Relaxed structures: Mo5Ni

In Mo5Ni, every Ni atom was replaced by Co, Cu or Ru. Each began in the structure of Mo5Ni, and the atoms and the lattice relaxed within its symmetry.

Mo5Ni (C2/m), unstable to distortion according to a learned potential, relaxed in PBEsol:
{"group": "C2/m", "cell": {"a": 9.048, "b": 2.591, "c": 8.507, "beta": 117.77}, "sites": [["Mo", "2a", 0, 0, 0], ["Mo", "4i", 0.1539, 0.5, 0.3454], ["Mo", "4i", 0.1733, 0.5, 0.8202], ["Ni", "2c", 0, 0, 0.5]]}

Mo5Co (C2/m), unstable to distortion according to a learned potential, relaxed in PBEsol:
{"group": "C2/m", "cell": {"a": 9.077, "b": 2.672, "c": 8.171, "beta": 117.79}, "sites": [["Co", "2c", 0, 0, 0.5], ["Mo", "2a", 0, 0, 0], ["Mo", "4i", 0.1487, 0.5, 0.3506], ["Mo", "4i", 0.1785, 0.5, 0.8176]]}

Mo5Cu (C2/m), unstable to distortion according to a learned potential, relaxed in PBEsol:
{"group": "C2/m", "cell": {"a": 9.094, "b": 2.578, "c": 8.696, "beta": 118.5}, "sites": [["Cu", "2c", 0, 0, 0.5], ["Mo", "2a", 0, 0, 0], ["Mo", "4i", 0.1566, 0.5, 0.3416], ["Mo", "4i", 0.173, 0.5, 0.8236]]}

Mo5Ru (C2/m), unstable to distortion according to a learned potential, relaxed in r2SCAN:
{"group": "C2/m", "cell": {"a": 9.346, "b": 2.735, "c": 8.3, "beta": 118.82}, "sites": [["Mo", "2a", 0, 0, 0], ["Mo", "4i", 0.1506, 0.5, 0.3468], ["Mo", "4i", 0.1821, 0.5, 0.8224], ["Ru", "2c", 0, 0, 0.5]]}

Mo5Ru (C2/m), unstable to distortion according to a learned potential, relaxed in PBEsol:
{"group": "C2/m", "cell": {"a": 9.265, "b": 2.731, "c": 8.218, "beta": 118.71}, "sites": [["Mo", "2a", 0, 0, 0], ["Mo", "4i", 0.1513, 0.5, 0.3462], ["Mo", "4i", 0.1819, 0.5, 0.823], ["Ru", "2c", 0, 0, 0.5]]}
